Relaxed structures: Hf4AuN2S

In Hf4AuN2S, every Au atom was replaced by Cu, As or Ag. Each began in the structure of Hf4AuN2S, and the atoms and the lattice relaxed within its symmetry.

Hf4AuN2S (P-6m2), relaxed in PBEsol (our DFT code):
{"group": "P-6m2", "cell": {"a": 3.26, "c": 12.813}, "sites": [["Au", "1e", "2/3", "1/3", 0], ["Hf", "2g", 0, 0, 0.1701], ["Hf", "2i", "2/3", "1/3", 0.3607], ["N", "2h", "1/3", "2/3", 0.2626], ["S", "1b", 0, 0, 0.5]]}

Hf4AuN2S (P-6m2), relaxed in optB88-vdW (VASP):
{"group": "P-6m2", "cell": {"a": 3.296, "c": 12.895}, "sites": [["Au", "1e", "2/3", "1/3", 0], ["Hf", "2g", 0, 0, 0.1695], ["Hf", "2i", "2/3", "1/3", 0.3596], ["N", "2h", "1/3", "2/3", 0.2621], ["S", "1b", 0, 0, 0.5]]}

Hf4AuN2S (P-6m2), relaxed in BEEF-vdW (VASP):
{"group": "P-6m2", "cell": {"a": 3.295, "c": 12.997}, "sites": [["Au", "1e", "2/3", "1/3", 0], ["Hf", "2g", 0, 0, 0.1715], ["Hf", "2i", "2/3", "1/3", 0.3605], ["N", "2h", "1/3", "2/3", 0.2633], ["S", "1b", 0, 0, 0.5]]}

Hf4AuN2S (P-6m2), relaxed in r2SCAN+SOC (our DFT code):
{"group": "P-6m2", "cell": {"a": 3.286, "c": 12.842}, "sites": [["Au", "1e", "2/3", "1/3", 0], ["Hf", "2g", 0, 0, 0.1689], ["Hf", "2i", "2/3", "1/3", 0.3597], ["N", "2h", "1/3", "2/3", 0.2618], ["S", "1b", 0, 0, 0.5]]}

Hf4AuN2S (P-6m2), relaxed in HSE06 (our DFT code):
{"group": "P-6m2", "cell": {"a": 3.281, "c": 12.907}, "sites": [["Au", "1e", "2/3", "1/3", 0], ["Hf", "2g", 0, 0, 0.1706], ["Hf", "2i", "2/3", "1/3", 0.3603], ["N", "2h", "1/3", "2/3", 0.2627], ["S", "1b", 0, 0, 0.5]]}

Hf4AuN2S (P-6m2), relaxed in BLYP (SIESTA):
{"group": "P-6m2", "cell": {"a": 3.353, "c": 13.044}, "sites": [["Au", "1e", "2/3", "1/3", 0], ["Hf", "2g", 0, 0, 0.17], ["Hf", "2i", "2/3", "1/3", 0.3593], ["N", "2h", "1/3", "2/3", 0.2626], ["S", "1b", 0, 0, 0.5]]}

Hf4CuN2S (P-6m2), relaxed in PBEsol (our DFT code):
{"group": "P-6m2", "cell": {"a": 3.239, "c": 12.572}, "sites": [["Cu", "1e", "2/3", "1/3", 0], ["Hf", "2g", 0, 0, 0.1608], ["Hf", "2i", "2/3", "1/3", 0.3575], ["N", "2h", "1/3", "2/3", 0.2569], ["S", "1b", 0, 0, 0.5]]}

Hf4CuN2S (P-6m2), relaxed in optB88-vdW (VASP):
{"group": "P-6m2", "cell": {"a": 3.27, "c": 12.674}, "sites": [["Cu", "1e", "2/3", "1/3", 0], ["Hf", "2g", 0, 0, 0.1603], ["Hf", "2i", "2/3", "1/3", 0.3567], ["N", "2h", "1/3", "2/3", 0.2567], ["S", "1b", 0, 0, 0.5]]}

Hf4CuN2S (P-6m2), relaxed in r2SCAN+SOC (our DFT code):
{"group": "P-6m2", "cell": {"a": 3.259, "c": 12.644}, "sites": [["Cu", "1e", "2/3", "1/3", 0], ["Hf", "2g", 0, 0, 0.1602], ["Hf", "2i", "2/3", "1/3", 0.3571], ["N", "2h", "1/3", "2/3", 0.2568], ["S", "1b", 0, 0, 0.5]]}

Hf4AsN2S (P-6m2), relaxed in optB88-vdW (VASP):
{"group": "P-6m2", "cell": {"a": 3.38, "c": 12.043}, "sites": [["As", "1e", "2/3", "1/3", 0], ["Hf", "2g", 0, 0, 0.1565], ["Hf", "2i", "2/3", "1/3", 0.3516], ["N", "2h", "1/3", "2/3", 0.254], ["S", "1b", 0, 0, 0.5]]}

Hf4AsN2S (P-6m2), relaxed in r2SCAN+SOC (our DFT code):
{"group": "P-6m2", "cell": {"a": 3.375, "c": 11.969}, "sites": [["As", "1e", "2/3", "1/3", 0], ["Hf", "2g", 0, 0, 0.1555], ["Hf", "2i", "2/3", "1/3", 0.3511], ["N", "2h", "1/3", "2/3", 0.2536], ["S", "1b", 0, 0, 0.5]]}

Hf4AgN2S (P-6m2), relaxed in PBEsol (our DFT code):
{"group": "P-6m2", "cell": {"a": 3.246, "c": 13.009}, "sites": [["Ag", "1e", "2/3", "1/3", 0], ["Hf", "2g", 0, 0, 0.175], ["Hf", "2i", "2/3", "1/3", 0.3624], ["N", "2h", "1/3", "2/3", 0.2657], ["S", "1b", 0, 0, 0.5]]}

Hf4AgN2S (P-6m2), relaxed in optB88-vdW (VASP):
{"group": "P-6m2", "cell": {"a": 3.279, "c": 13.105}, "sites": [["Ag", "1e", "2/3", "1/3", 0], ["Hf", "2g", 0, 0, 0.1744], ["Hf", "2i", "2/3", "1/3", 0.3615], ["N", "2h", "1/3", "2/3", 0.2655], ["S", "1b", 0, 0, 0.5]]}

Hf4AgN2S (P-6m2), relaxed in BEEF-vdW (VASP):
{"group": "P-6m2", "cell": {"a": 3.28, "c": 13.232}, "sites": [["Ag", "1e", "2/3", "1/3", 0], ["Hf", "2g", 0, 0, 0.177], ["Hf", "2i", "2/3", "1/3", 0.3626], ["N", "2h", "1/3", "2/3", 0.2672], ["S", "1b", 0, 0, 0.5]]}

Hf4AgN2S (P-6m2), relaxed in r2SCAN+SOC (our DFT code):
{"group": "P-6m2", "cell": {"a": 3.268, "c": 13.094}, "sites": [["Ag", "1e", "2/3", "1/3", 0], ["Hf", "2g", 0, 0, 0.1751], ["Hf", "2i", "2/3", "1/3", 0.362], ["N", "2h", "1/3", "2/3", 0.266], ["S", "1b", 0, 0, 0.5]]}

Hf4AgN2S (P-6m2), relaxed in HSE06 (our DFT code):
{"group": "P-6m2", "cell": {"a": 3.268, "c": 13.139}, "sites": [["Ag", "1e", "2/3", "1/3", 0], ["Hf", "2g", 0, 0, 0.1763], ["Hf", "2i", "2/3", "1/3", 0.3627], ["N", "2h", "1/3", "2/3", 0.2667], ["S", "1b", 0, 0, 0.5]]}

Hf4AgN2S (P-6m2), relaxed in BLYP (SIESTA):
{"group": "P-6m2", "cell": {"a": 3.335, "c": 13.289}, "sites": [["Ag", "1e", "2/3", "1/3", 0], ["Hf", "2g", 0, 0, 0.1756], ["Hf", "2i", "2/3", "1/3", 0.3616], ["N", "2h", "1/3", "2/3", 0.2662], ["S", "1b", 0, 0, 0.5]]}

Hf4AsN2S (P-6m2), held on the lattice of Hf4AuN2S, relaxed in r2SCAN (our DFT code):
{"group": "P-6m2", "cell": {"a": 3.288, "c": 12.867}, "sites": [["As", "1e", "2/3", "1/3", 0], ["Hf", "2g", 0, 0, 0.1545], ["Hf", "2i", "2/3", "1/3", 0.3513], ["N", "2h", "1/3", "2/3", 0.2524], ["S", "1b", 0, 0, 0.5]]}

Hf4AsN2S (P-6m2), held on the lattice of Hf4AuN2S, relaxed in PBEsol (our DFT code):
{"group": "P-6m2", "cell": {"a": 3.26, "c": 12.813}, "sites": [["As", "1e", "2/3", "1/3", 0], ["Hf", "2g", 0, 0, 0.1562], ["Hf", "2i", "2/3", "1/3", 0.3527], ["N", "2h", "1/3", "2/3", 0.2535], ["S", "1b", 0, 0, 0.5]]}

Hf4AsN2S (P-6m2), held on the lattice of Hf4AuN2S, relaxed in optB88-vdW (VASP):
{"group": "P-6m2", "cell": {"a": 3.296, "c": 12.894}, "sites": [["As", "1e", "2/3", "1/3", 0], ["Hf", "2g", 0, 0, 0.1558], ["Hf", "2i", "2/3", "1/3", 0.3518], ["N", "2h", "1/3", "2/3", 0.2532], ["S", "1b", 0, 0, 0.5]]}

Hf4AsN2S (P-6m2), held on the lattice of Hf4AuN2S, relaxed in r2SCAN+SOC (our DFT code):
{"group": "P-6m2", "cell": {"a": 3.286, "c": 12.843}, "sites": [["As", "1e", "2/3", "1/3", 0], ["Hf", "2g", 0, 0, 0.1547], ["Hf", "2i", "2/3", "1/3", 0.3513], ["N", "2h", "1/3", "2/3", 0.2525], ["S", "1b", 0, 0, 0.5]]}
